Relaxed structures: In2CS

Films of In2CS with (11-20) faces were cut to different thicknesses. Each has the bulk's composition, and bare surfaces. Indices refer to the conventional cell of the ordered crystal (R3m). The in-plane lattice was held at the bulk's, and all atoms relaxed.

In2CS (R3m), relaxed in PBEsol (VASP):
{"group": "R3m", "cell": {"a": 3.795, "c": 19.825}, "sites": [["C", "3a", 0, 0, 0.9972], ["In", "3a", 0, 0, 0.1056], ["In", "3a", 0, 0, 0.643], ["S", "3a", 0, 0, 0.5042]]}

The (11-20) surface of In2CS (R3m), 3.8 Å film, relaxed in PBEsol (VASP):
8
Lattice="6.9622 0.0013 0 -2.0696 6.2385 0 0 0 14.8942" pbc="T T F"
C -0.948 2.997 6.347
S 1.653 6.143 6.425
In 0.924 3.814 6.892
In 5.899 1.085 7.244
In 4.864 4.204 7.65
In 1.959 0.695 8.002
S 2.688 3.024 8.469
C -1.983 6.116 8.547

The (11-20) surface of In2CS (R3m), 5.7 Å film, relaxed in PBEsol (VASP):
12
Lattice="6.9622 0.0013 0 -2.0696 6.2385 0 0 0 16.7883" pbc="T T F"
S 3.626 0.018 6.345
C 5.838 3.058 6.329
In 0.79 3.912 6.547
In 6.054 0.985 6.836
In 2.221 0.637 8.394
S 2.589 3.121 8.394
In 5.128 3.857 8.394
C -1.908 6.081 8.394
In 6.054 0.985 9.952
In 0.79 3.912 10.241
S 3.626 0.018 10.444
C 5.838 3.058 10.459

The (11-20) surface of In2CS (R3m), 7.6 Å film, relaxed in PBEsol (VASP):
16
Lattice="6.9622 0.0013 0 -2.0696 6.2385 0 0 0 18.6825" pbc="T T F"
S 3.599 0.03 6.331
C 5.821 3.065 6.366
In 0.77 3.925 6.549
In 6 1.019 6.969
In 2.136 0.633 8.301
S 2.578 3.125 8.337
In 5.157 3.925 8.349
C -1.974 6.119 8.44
C -0.939 3 10.243
S 3.612 0.005 10.345
In 6.192 0.806 10.333
In 1.102 3.752 10.382
In 4.965 4.139 11.713
In 1.805 0.806 12.134
C 4.786 6.184 12.316
S 2.564 3.149 12.351
